Relaxed structures: Mg6Rh2Pd

In Mg6Rh2Pd, every Rh atom was replaced by Cu, Ag or Au. Each began in the structure of Mg6Rh2Pd, and the atoms and the lattice relaxed within its symmetry.

Mg6Rh2Pd (P-3m1), relaxed in r2SCAN+SOC (our DFT code):
{"group": "P-3m1", "cell": {"a": 4.531, "c": 8.463}, "sites": [["Mg", "2c", 0, 0, 0.3002], ["Mg", "2d", "1/3", "2/3", 0.0936], ["Mg", "2d", "1/3", "2/3", 0.4365], ["Pd", "1a", 0, 0, 0], ["Rh", "2d", "1/3", "2/3", 0.7615]]}

Mg6Rh2Pd (P-3m1), relaxed in rMS-RPBEl (VASP):
{"group": "P-3m1", "cell": {"a": 4.573, "c": 8.548}, "sites": [["Mg", "2c", 0, 0, 0.2992], ["Mg", "2d", "1/3", "2/3", 0.0925], ["Mg", "2d", "1/3", "2/3", 0.4363], ["Pd", "1a", 0, 0, 0], ["Rh", "2d", "1/3", "2/3", 0.7616]]}

Mg6Cu2Pd (P-3m1), relaxed in PBEsol (our DFT code):
{"group": "P-3m1", "cell": {"a": 4.592, "c": 8.5}, "sites": [["Cu", "2d", "1/3", "2/3", 0.7673], ["Mg", "2c", 0, 0, 0.3036], ["Mg", "2d", "1/3", "2/3", 0.0913], ["Mg", "2d", "1/3", "2/3", 0.4462], ["Pd", "1a", 0, 0, 0]]}

Mg6Cu2Pd (P-3m1), relaxed in r2SCAN+SOC (our DFT code):
{"group": "P-3m1", "cell": {"a": 4.608, "c": 8.513}, "sites": [["Cu", "2d", "1/3", "2/3", 0.7666], ["Mg", "2c", 0, 0, 0.3038], ["Mg", "2d", "1/3", "2/3", 0.0915], ["Mg", "2d", "1/3", "2/3", 0.446], ["Pd", "1a", 0, 0, 0]]}

Mg6Cu2Pd (P-3m1), relaxed in rMS-RPBEl (VASP):
{"group": "P-3m1", "cell": {"a": 4.662, "c": 8.608}, "sites": [["Cu", "2d", "1/3", "2/3", 0.7658], ["Mg", "2c", 0, 0, 0.3022], ["Mg", "2d", "1/3", "2/3", 0.0898], ["Mg", "2d", "1/3", "2/3", 0.4457], ["Pd", "1a", 0, 0, 0]]}

Mg6Ag2Pd (P-3m1), relaxed in PBEsol (our DFT code):
{"group": "P-3m1", "cell": {"a": 4.692, "c": 8.698}, "sites": [["Ag", "2d", "1/3", "2/3", 0.7665], ["Mg", "2c", 0, 0, 0.3032], ["Mg", "2d", "1/3", "2/3", 0.0894], ["Mg", "2d", "1/3", "2/3", 0.4422], ["Pd", "1a", 0, 0, 0]]}

Mg6Ag2Pd (P-3m1), relaxed in r2SCAN+SOC (our DFT code):
{"group": "P-3m1", "cell": {"a": 4.714, "c": 8.722}, "sites": [["Ag", "2d", "1/3", "2/3", 0.7663], ["Mg", "2c", 0, 0, 0.3037], ["Mg", "2d", "1/3", "2/3", 0.0898], ["Mg", "2d", "1/3", "2/3", 0.4425], ["Pd", "1a", 0, 0, 0]]}

Mg6Ag2Pd (P-3m1), relaxed in rMS-RPBEl (VASP):
{"group": "P-3m1", "cell": {"a": 4.757, "c": 8.825}, "sites": [["Ag", "2d", "1/3", "2/3", 0.7637], ["Mg", "2c", 0, 0, 0.3007], ["Mg", "2d", "1/3", "2/3", 0.0877], ["Mg", "2d", "1/3", "2/3", 0.4409], ["Pd", "1a", 0, 0, 0]]}

Mg6Au2Pd (P-3m1), relaxed in PBEsol (our DFT code):
{"group": "P-3m1", "cell": {"a": 4.659, "c": 8.627}, "sites": [["Au", "2d", "1/3", "2/3", 0.7578], ["Mg", "2c", 0, 0, 0.3013], ["Mg", "2d", "1/3", "2/3", 0.0868], ["Mg", "2d", "1/3", "2/3", 0.4379], ["Pd", "1a", 0, 0, 0]]}

Mg6Au2Pd (P-3m1), relaxed in r2SCAN+SOC (our DFT code):
{"group": "P-3m1", "cell": {"a": 4.665, "c": 8.636}, "sites": [["Au", "2d", "1/3", "2/3", 0.7562], ["Mg", "2c", 0, 0, 0.3008], ["Mg", "2d", "1/3", "2/3", 0.0868], ["Mg", "2d", "1/3", "2/3", 0.4376], ["Pd", "1a", 0, 0, 0]]}

Mg6Au2Pd (P-3m1), relaxed in rMS-RPBEl (VASP):
{"group": "P-3m1", "cell": {"a": 4.713, "c": 8.735}, "sites": [["Au", "2d", "1/3", "2/3", 0.7552], ["Mg", "2c", 0, 0, 0.2989], ["Mg", "2d", "1/3", "2/3", 0.0855], ["Mg", "2d", "1/3", "2/3", 0.4368], ["Pd", "1a", 0, 0, 0]]}

Mg6Ag2Pd (P-3m1), held on the lattice of Mg6Rh2Pd, relaxed in r2SCAN (our DFT code):
{"group": "P-3m1", "cell": {"a": 4.53, "c": 8.464}, "sites": [["Ag", "2d", "1/3", "2/3", 0.7693], ["Mg", "2c", 0, 0, 0.3102], ["Mg", "2d", "1/3", "2/3", 0.0939], ["Mg", "2d", "1/3", "2/3", 0.4436], ["Pd", "1a", 0, 0, 0]]}

Mg6Ag2Pd (P-3m1), held on the lattice of Mg6Rh2Pd, relaxed in PBEsol (our DFT code):
{"group": "P-3m1", "cell": {"a": 4.517, "c": 8.444}, "sites": [["Ag", "2d", "1/3", "2/3", 0.7697], ["Mg", "2c", 0, 0, 0.31], ["Mg", "2d", "1/3", "2/3", 0.0937], ["Mg", "2d", "1/3", "2/3", 0.4433], ["Pd", "1a", 0, 0, 0]]}

Mg6Ag2Pd (P-3m1), held on the lattice of Mg6Rh2Pd, relaxed in r2SCAN+SOC (our DFT code):
{"group": "P-3m1", "cell": {"a": 4.531, "c": 8.463}, "sites": [["Ag", "2d", "1/3", "2/3", 0.7693], ["Mg", "2c", 0, 0, 0.3102], ["Mg", "2d", "1/3", "2/3", 0.0939], ["Mg", "2d", "1/3", "2/3", 0.4435], ["Pd", "1a", 0, 0, 0]]}

Mg6Ag2Pd (P-3m1), held on the lattice of Mg6Rh2Pd, relaxed in rMS-RPBEl (VASP):
{"group": "P-3m1", "cell": {"a": 4.573, "c": 8.548}, "sites": [["Ag", "2d", "1/3", "2/3", 0.7682], ["Mg", "2c", 0, 0, 0.3081], ["Mg", "2d", "1/3", "2/3", 0.0924], ["Mg", "2d", "1/3", "2/3", 0.4427], ["Pd", "1a", 0, 0, 0]]}
